MgZn6Se6Te (R3m)

This crystal was built from MgCd6Se6Te (R3m; itself made from CdSe by substitution) by replacing Cd by Zn.

How was it computed?
r2SCAN: meta-GGA DFT (our DFT code), gave the structure
HSE06: hybrid DFT (VASP), at the r2SCAN geometry

Computing times, on virtual CPUs of a shared AMD EPYC server
Method | k-points | One run
r2SCAN (our DFT code) | 7×7×7 | 3.3 min on 2 CPUs
HSE06 (VASP) | 4×4×4 | not given
HISS (our DFT code) | 4×4×4 | 73 s on 6 CPUs
One run is the wall time to compute the 14-atom cell from scratch, at fixed geometry with those k-points, plus any analysis of its bands, orbitals and charges, which differs between methods.

Spin-orbit coupling is left out of the properties listed below, though the crystal holds Te. For the thermal conductivity, force constants were fitted to randomly displaced supercells, with k-meshes of their own, for the phonons' Boltzmann equation with three-phonon, four-phonon and isotope scattering. The crystal is perfect, ordered and at its 0 K volume, and conduction and scattering by electrons are left out. With r2SCAN or PBEsol, half of about 90 measured crystals came within a fifth and nine in ten within a factor of 2, not counting the softest and most anharmonic, for which no value is given. Where no program gave Born charges under r2SCAN, PBEsol's were used, which in eleven tests changed a value by up to 4%. A random alloy can conduct several times less than an ordered one, and tens of times less if its masses differ widely. A learned potential lacks long-range dipole forces, and is typically 10 to 25% from DFT.

Where are the atoms?
The crystal is trigonal (R3m). Its primitive cell in extended XYZ format, in Å:
14
Lattice="-4.0707 0 0 2.0353 -3.5253 0 2.0353 1.1751 23.4681" pbc="T T T"
Mg 0 0 0.236
Se 2.035 -1.175 19.016
Se 0 -2.35 15.777
Se 0 0 12.538
Se -2.035 -1.175 9.299
Se 0 -2.35 6.062
Se 0 0 2.809
Zn 0 0 19.804
Zn 2.035 -1.175 16.564
Zn 0 -2.35 13.325
Zn 0 0 10.086
Zn -2.035 -1.175 6.847
Zn 0 -2.35 3.613
Te 0 0 22.431

What is known of its stability?
At 0 K, r2SCAN finds no imaginary vibration at the zone centre.

What does the calculation predict?
Property | Method and value
Band gap (eV) | r2SCAN gives 0.86, HSE06 gives 1.32
Formation energy (eV/atom) | r2SCAN gives −0.845
Volume per atom (Å³) | r2SCAN gives 24.06
Mean lattice thermal conductivity at 300 K (W/(m K)) | r2SCAN gives 9.37

In r2SCAN the gap is direct; the valence edge is mainly Te p; the conduction edge is mainly Zn s and Se s. PBEsol in our DFT code disagrees on the band gap, giving 0.23 eV. The machine-learned potential PET-OMat-S+D3(BJ) disagrees on the mean lattice thermal conductivity at 300 K, giving 6.68 W/(m K).